Relaxed structures: NaNCO

Biaxial strain was applied to NaNCO in the (0001) plane. Positive strain is tensile. The atoms and the rest of the lattice relaxed, so that the only stress is the imposed one.

NaNCO (R3m), -1.5% biaxial strain in the (0001) plane, relaxed in r2SCAN (VASP):
{"group": "R3m", "cell": {"a": 3.508, "c": 15.177}, "sites": [["C", "3a", 0, 0, 0.9989], ["N", "3a", 0, 0, 0.0769], ["Na", "3a", 0, 0, 0.4961], ["O", "3a", 0, 0, 0.9181]]}

NaNCO (R3m), -1.5% biaxial strain in the (0001) plane, relaxed in PBEsol (VASP):
{"group": "R3m", "cell": {"a": 3.553, "c": 15.205}, "sites": [["C", "3a", 0, 0, 0.0009], ["N", "3a", 0, 0, 0.9225], ["Na", "3a", 0, 0, 0.5049], ["O", "3a", 0, 0, 0.0817]]}

NaNCO (R3m), -0.75% biaxial strain in the (0001) plane, relaxed in r2SCAN (VASP):
{"group": "R3m", "cell": {"a": 3.534, "c": 15.125}, "sites": [["C", "3a", 0, 0, 0.0011], ["N", "3a", 0, 0, 0.9227], ["Na", "3a", 0, 0, 0.5042], ["O", "3a", 0, 0, 0.0821]]}

NaNCO (R3m), -0.75% biaxial strain in the (0001) plane, relaxed in PBEsol (VASP):
{"group": "R3m", "cell": {"a": 3.58, "c": 15.155}, "sites": [["C", "3a", 0, 0, 0.0009], ["N", "3a", 0, 0, 0.9222], ["Na", "3a", 0, 0, 0.5051], ["O", "3a", 0, 0, 0.0819]]}

NaNCO (R3m), +0.75% biaxial strain in the (0001) plane, relaxed in r2SCAN (VASP):
{"group": "R3m", "cell": {"a": 3.588, "c": 15.019}, "sites": [["C", "3a", 0, 0, 0.9991], ["N", "3a", 0, 0, 0.078], ["Na", "3a", 0, 0, 0.4953], ["O", "3a", 0, 0, 0.9176]]}

NaNCO (R3m), +0.75% biaxial strain in the (0001) plane, relaxed in PBEsol (VASP):
{"group": "R3m", "cell": {"a": 3.635, "c": 15.053}, "sites": [["C", "3a", 0, 0, 0.9993], ["N", "3a", 0, 0, 0.0785], ["Na", "3a", 0, 0, 0.4945], ["O", "3a", 0, 0, 0.9177]]}
